Relaxed structures: Mo2InGaO8

Shear strain was applied to Mo2InGaO8 between [001] and [010]. The strain is the decrease of the right angle between them, in hundredths of a radian. Indices refer to the conventional cell of the ordered crystal (Imm2). On the tetragonal axes of the simpler crystal in which In and Ga aren't told apart, [001] is of the type <001> and [010] is of the type <100>. Only the atoms relaxed in the strained cells.

Mo2InGaO8 (Imm2), +1.5% shear strain between [001] and [010], spin-polarized, relaxed in r2SCAN (VASP):
{"group": "Cm", "cell": {"a": 9.046, "b": 6.569, "c": 6.255, "beta": 132.88}, "sites": [["Ga", "2a", 0.4992, 0, 0.4967], ["In", "2a", 0.0005, 0, 0.2527], ["Mo", "2a", 0.0012, 0.5, 0.0085], ["Mo", "2a", 0.4999, 0.5, 0.7592], ["O", "2a", 0.199, 0, 0.1703], ["O", "2a", 0.2041, 0, 0.7311], ["O", "2a", 0.2971, 0.5, 0.3264], ["O", "2a", 0.2992, 0.5, 0.7725], ["O", "4b", 0.0006, 0.3072, 0.7504], ["O", "4b", 0.4993, 0.1878, 0.2513]]}

Mo2InGaO8 (Imm2), +1.5% shear strain between [001] and [010], spin-polarized, relaxed in PBEsol (Quantum ESPRESSO):
{"group": "Cm", "cell": {"a": 9.004, "b": 6.576, "c": 6.221, "beta": 132.84}, "sites": [["Ga", "2a", 0.4992, 0, 0.4966], ["In", "2a", 0.4999, 0.5, 0.2511], ["Mo", "2a", 0, 0, 0.7584], ["Mo", "2a", 0.0009, 0.5, 0.0072], ["O", "2a", 0.2009, 0, 0.1739], ["O", "2a", 0.2042, 0, 0.7309], ["O", "2a", 0.2974, 0.5, 0.7728], ["O", "2a", 0.2974, 0.5, 0.3274], ["O", "4b", 0.0008, 0.3064, 0.7555], ["O", "4b", 0.4992, 0.1869, 0.2459]]}

Mo2InGaO8 (Imm2), +3% shear strain between [001] and [010], spin-polarized, relaxed in r2SCAN (VASP):
{"group": "Cm", "cell": {"a": 8.978, "b": 6.569, "c": 6.255, "beta": 132.42}, "sites": [["Ga", "2a", 0.4981, 0, 0.4959], ["In", "2a", 0.0011, 0, 0.2533], ["Mo", "2a", 0.0024, 0.5, 0.0097], ["Mo", "2a", 0.4997, 0.5, 0.7591], ["O", "2a", 0.1981, 0, 0.1684], ["O", "2a", 0.2048, 0, 0.7305], ["O", "2a", 0.2977, 0.5, 0.328], ["O", "2a", 0.2983, 0.5, 0.7723], ["O", "4b", 0.0013, 0.3073, 0.7512], ["O", "4b", 0.4986, 0.1877, 0.2507]]}

Mo2InGaO8 (Imm2), +3% shear strain between [001] and [010], spin-polarized, relaxed in PBEsol (Quantum ESPRESSO):
{"group": "Cm", "cell": {"a": 8.936, "b": 6.576, "c": 6.221, "beta": 132.38}, "sites": [["Ga", "2a", 0.4984, 0, 0.4958], ["In", "2a", 0.4999, 0.5, 0.2511], ["Mo", "2a", 0, 0, 0.7584], ["Mo", "2a", 0.0018, 0.5, 0.008], ["O", "2a", 0.2, 0, 0.1718], ["O", "2a", 0.2051, 0, 0.7302], ["O", "2a", 0.2964, 0.5, 0.773], ["O", "2a", 0.2982, 0.5, 0.3298], ["O", "4b", 0.0016, 0.3063, 0.7563], ["O", "4b", 0.4984, 0.1869, 0.2451]]}

Mo2InGaO8 (Imm2), +4.5% shear strain between [001] and [010], spin-polarized, relaxed in r2SCAN (VASP):
{"group": "Cm", "cell": {"a": 8.91, "b": 6.569, "c": 6.256, "beta": 131.97}, "sites": [["Ga", "2a", 0.4971, 0, 0.4947], ["In", "2a", 0.0016, 0, 0.254], ["Mo", "2a", 0.0035, 0.5, 0.0108], ["Mo", "2a", 0.4996, 0.5, 0.7591], ["O", "2a", 0.1974, 0, 0.1667], ["O", "2a", 0.2056, 0, 0.7301], ["O", "2a", 0.2972, 0.5, 0.7721], ["O", "2a", 0.2983, 0.5, 0.3297], ["O", "4b", 0.0019, 0.3074, 0.7519], ["O", "4b", 0.4979, 0.1878, 0.25]]}

Mo2InGaO8 (Imm2), +4.5% shear strain between [001] and [010], spin-polarized, relaxed in PBEsol (Quantum ESPRESSO):
{"group": "Cm", "cell": {"a": 8.868, "b": 6.576, "c": 6.222, "beta": 131.92}, "sites": [["Ga", "2a", 0.4976, 0, 0.495], ["In", "2a", 0.4998, 0.5, 0.2511], ["Mo", "2a", 0, 0, 0.7584], ["Mo", "2a", 0.0027, 0.5, 0.0089], ["O", "2a", 0.1992, 0, 0.1697], ["O", "2a", 0.206, 0, 0.7296], ["O", "2a", 0.2955, 0.5, 0.7732], ["O", "2a", 0.299, 0.5, 0.3322], ["O", "4b", 0.0024, 0.3063, 0.7571], ["O", "4b", 0.4977, 0.1869, 0.2444]]}
